Relaxed structures: Ca2Ge

Biaxial strain was applied to Ca2Ge in the (001) plane. Positive strain is tensile. The atoms and the rest of the lattice relaxed, so that the only stress is the imposed one.

Ca2Ge (Fm-3m), relaxed in PBE (VASP):
{"group": "Fm-3m", "cell": {"a": 7.209}, "sites": [["Ca", "8c", 0.25, 0.25, 0.25], ["Ge", "4a", 0, 0, 0]]}

Ca2Ge (Fm-3m), +1.5% biaxial strain in the (001) plane, relaxed in PBE (VASP):
{"group": "I4/mmm", "cell": {"a": 5.174, "c": 7.177}, "sites": [["Ca", "4d", 0, 0.5, 0.25], ["Ge", "2a", 0, 0, 0]]}

Ca2Ge (Fm-3m), +3% biaxial strain in the (001) plane, relaxed in PBE (VASP):
{"group": "I4/mmm", "cell": {"a": 5.251, "c": 7.148}, "sites": [["Ca", "4d", 0, 0.5, 0.25], ["Ge", "2a", 0, 0, 0]]}

Ca2Ge (Fm-3m), +4.5% biaxial strain in the (001) plane, relaxed in PBE (VASP):
{"group": "I4/mmm", "cell": {"a": 5.327, "c": 7.124}, "sites": [["Ca", "4d", 0, 0.5, 0.25], ["Ge", "2a", 0, 0, 0]]}

Ca2Ge (Fm-3m), +4.5% biaxial strain in the (001) plane, other dimensions held, relaxed in PBE (VASP):
{"group": "I4/mmm", "cell": {"a": 5.327, "c": 7.209}, "sites": [["Ca", "4d", 0, 0.5, 0.25], ["Ge", "2a", 0, 0, 0]]}
